Relaxed structures: LiOH

One point defect at a time was put into LiOH: H vacancy; O vacancy. The perfect cell has 24 atoms. Its lattice was held, and the atoms relaxed.

LiOH (P4/nmm), relaxed in HSE06+D3 (VASP):
{"group": "P4/nmm", "origin": 2, "cell": {"a": 3.472, "c": 4.162}, "sites": [["H", "2c", 0.25, 0.25, 0.4339], ["Li", "2a", 0.25, 0.75, 0], ["O", "2c", 0.25, 0.25, 0.2035]]}

LiOH (P4/nmm), relaxed in rVV10 (our DFT code):
{"group": "P4/nmm", "origin": 2, "cell": {"a": 3.527, "c": 4.25}, "sites": [["H", "2c", 0.25, 0.25, 0.4287], ["Li", "2a", 0.25, 0.75, 0], ["O", "2c", 0.25, 0.25, 0.2003]]}

LiOH (P4/nmm), relaxed in r2SCAN+D4 (our DFT code):
{"group": "P4/nmm", "origin": 2, "cell": {"a": 3.501, "c": 4.207}, "sites": [["H", "2c", 0.25, 0.25, 0.4288], ["Li", "2a", 0.25, 0.75, 0], ["O", "2c", 0.25, 0.25, 0.2006]]}

A neutral H vacancy in LiOH (P4/nmm), 24-atom cell, spin-polarized, relaxed in HSE06+D3 (VASP):
{"group": "I4mm", "cell": {"a": 6.945, "c": 8.325}, "sites": [["H", "2a", 0, 0, 0.4744], ["H", "4b", 0, 0.5, 0.4746], ["H", "8c", 0.2482, 0.2482, 0.0411], ["Li", "8d", 0, 0.248, 0.256], ["Li", "8d", 0, 0.2552, 0.7575], ["O", "2a", 0, 0, 0.3593], ["O", "2a", 0, 0, 0.8482], ["O", "4b", 0, 0.5, 0.3595], ["O", "8c", 0.2488, 0.2488, 0.6563]]}

A neutral H vacancy in LiOH (P4/nmm), 24-atom cell, spin-polarized, relaxed in rVV10 (our DFT code):
{"group": "I4mm", "cell": {"a": 7.055, "c": 8.5}, "sites": [["H", "2a", 0, 0, 0.4712], ["H", "4b", 0, 0.5, 0.472], ["H", "8c", 0.249, 0.249, 0.0434], ["Li", "8d", 0, 0.2487, 0.2559], ["Li", "8d", 0, 0.2538, 0.7585], ["O", "2a", 0, 0, 0.357], ["O", "2a", 0, 0, 0.8445], ["O", "4b", 0, 0.5, 0.3578], ["O", "8c", 0.2487, 0.2487, 0.6577]]}

A neutral H vacancy in LiOH (P4/nmm), 24-atom cell, spin-polarized, relaxed in r2SCAN+D3(BJ) (our DFT code):
{"group": "I4mm", "cell": {"a": 6.972, "c": 8.232}, "sites": [["H", "2a", 0, 0, 0.4764], ["H", "4b", 0, 0.5, 0.4768], ["H", "8c", 0.2488, 0.2488, 0.039], ["Li", "8d", 0, 0.2483, 0.2559], ["Li", "8d", 0, 0.2544, 0.7582], ["O", "2a", 0, 0, 0.3598], ["O", "2a", 0, 0, 0.8486], ["O", "4b", 0, 0.5, 0.3603], ["O", "8c", 0.2485, 0.2485, 0.6556]]}

A neutral H vacancy in LiOH (P4/nmm), 24-atom cell, spin-polarized, relaxed in r2SCAN+D4 (our DFT code):
{"group": "I4mm", "cell": {"a": 7.002, "c": 8.415}, "sites": [["H", "2a", 0, 0, 0.4719], ["H", "4b", 0, 0.5, 0.4718], ["H", "8c", 0.2476, 0.2476, 0.0435], ["Li", "8d", 0, 0.2479, 0.2563], ["Li", "8d", 0, 0.2553, 0.7572], ["O", "2a", 0, 0, 0.3578], ["O", "2a", 0, 0, 0.846], ["O", "4b", 0, 0.5, 0.3578], ["O", "8c", 0.249, 0.249, 0.6576]]}

A neutral O vacancy in LiOH (P4/nmm), 24-atom cell, relaxed in HSE06+D3 (VASP):
{"group": "I4mm", "cell": {"a": 6.945, "c": 8.325}, "sites": [["H", "2a", 0, 0, 0.1493], ["H", "2a", 0, 0, 0.5159], ["H", "4b", 0, 0.5, 0.0219], ["H", "8c", 0.239, 0.239, 0.9523], ["Li", "8d", 0, 0.2469, 0.7343], ["Li", "8d", 0, 0.2538, 0.2451], ["O", "2a", 0, 0, 0.6311], ["O", "4b", 0, 0.5, 0.137], ["O", "8c", 0.2496, 0.2496, 0.8377]]}

A neutral O vacancy in LiOH (P4/nmm), 24-atom cell, relaxed in rVV10 (our DFT code):
{"group": "I4mm", "cell": {"a": 7.055, "c": 8.5}, "sites": [["H", "2a", 0, 0, 0.1524], ["H", "2a", 0, 0, 0.5189], ["H", "4b", 0, 0.5, 0.0245], ["H", "8c", 0.2398, 0.2398, 0.9497], ["Li", "8d", 0, 0.2472, 0.7343], ["Li", "8d", 0, 0.2535, 0.2452], ["O", "2a", 0, 0, 0.6331], ["O", "4b", 0, 0.5, 0.1387], ["O", "8c", 0.2496, 0.2496, 0.836]]}

A neutral O vacancy in LiOH (P4/nmm), 24-atom cell, relaxed in r2SCAN+D3(BJ) (our DFT code):
{"group": "I4mm", "cell": {"a": 6.972, "c": 8.232}, "sites": [["H", "2a", 0, 0, 0.1473], ["H", "2a", 0, 0, 0.5145], ["H", "4b", 0, 0.5, 0.0197], ["H", "8c", 0.2413, 0.2413, 0.9543], ["Li", "8d", 0, 0.247, 0.7352], ["Li", "8d", 0, 0.2536, 0.2441], ["O", "2a", 0, 0, 0.631], ["O", "4b", 0, 0.5, 0.1362], ["O", "8c", 0.2499, 0.2499, 0.3382]]}

A neutral O vacancy in LiOH (P4/nmm), 24-atom cell, relaxed in r2SCAN+D4 (our DFT code):
{"group": "I4mm", "cell": {"a": 7.002, "c": 8.415}, "sites": [["H", "2a", 0, 0, 0.1499], ["H", "2a", 0, 0, 0.5189], ["H", "4b", 0, 0.5, 0.0247], ["H", "8c", 0.2399, 0.2399, 0.9498], ["Li", "8d", 0, 0.2471, 0.7347], ["Li", "8d", 0, 0.254, 0.245], ["O", "2a", 0, 0, 0.633], ["O", "4b", 0, 0.5, 0.1387], ["O", "8c", 0.2497, 0.2497, 0.8363]]}
